Crystal record: CsRb2I3Br6 (C2/m)

This crystal was modelled from CsIBr2 (R-3m) by replacing 66.7% of the Cs by Rb in an ordered pattern.

We optimised the atoms and lattice with plane-wave r2SCAN in VASP, keeping the symmetry. For comparison we relaxed it with the hybrid HSE06 (VASP) and PBEsol (GPAW).

Computing times, on virtual CPUs of a shared Intel Xeon server
Method | k-points | One run
r2SCAN (VASP) | 4×3×4 | not given
r2SCAN (GPAW) | 4×3×4 | 7 min on 4 CPUs
PBEsol (GPAW) | 4×3×4 | 3.4 min on 2 CPUs
r2SCAN+D3(BJ) (GPAW) | 4×3×4 | 7 min on 4 CPUs
TASK (GPAW) | 4×3×4 | 13 min on 4 CPUs
HSE06 (VASP) | 3×2×3 | not given
DSH (VASP) | 2×2×2 | not given
One run is the wall time to compute the 12-atom cell from scratch, at fixed geometry with those k-points, plus any analysis of its bands, orbitals and charges, which differs between methods. One run of DSH (VASP) leaves out the run for its permittivity. Semilocal runs correct the energies, forces and stresses of HSE06 (VASP) for a coarse k-mesh, and a single run's time leaves them out.

Spin-orbit coupling is left out of the properties listed below, though the crystal holds I. The formation energy's elemental references include the Br2 molecule and the I2 molecule. The HSE06 k-mesh is coarse, which can put its gap about 0.05 eV off.

The crystal is monoclinic (C2/m). Its primitive cell in extended XYZ format, in Å:
12
Lattice="-6.4776 0 0 0 -7.4536 -4.3108 3.2388 -1.8678 8.629" pbc="T T T"
Br 0 -7.378 -0.555
Br -3.239 -1.9 -0.525
Br -3.239 -5.659 3.729
Br 0 -7.535 4.876
Br -3.239 -1.801 4.902
Br 0 -3.692 0.528
I 0 -7.456 2.16
I -3.239 -1.863 2.185
I -3.239 -5.596 6.446
Rb 0 -0.017 0.005
Rb -3.239 -5.575 -0.002
Cs 0 -3.73 4.316

Property | Method and value
Band gap (eV) | r2SCAN gives 2.07, HSE06 gives 2.98, PBEsol gives 1.70
Formation energy (eV/atom) | r2SCAN gives −1.230, HSE06 gives −1.081, PBEsol gives −1.144
Volume per atom (Å³) | r2SCAN gives 39.06, HSE06 gives 40.75, PBEsol gives 37.25
Harmonic-mean electron mass (m_e) | r2SCAN gives 0.906, HSE06 gives 0.782, PBEsol gives 0.736

In r2SCAN the gap is nearly direct in this ordered cell; the valence edge is mainly I p and Br p; the conduction edge is mainly I p and Br p. The hybrid DSH in the program VASP disagrees on the band gap, giving 3.93 eV.

At 0 K, the machine-learned potential PET-OMat-S finds no imaginary vibration in a supercell of 48 atoms.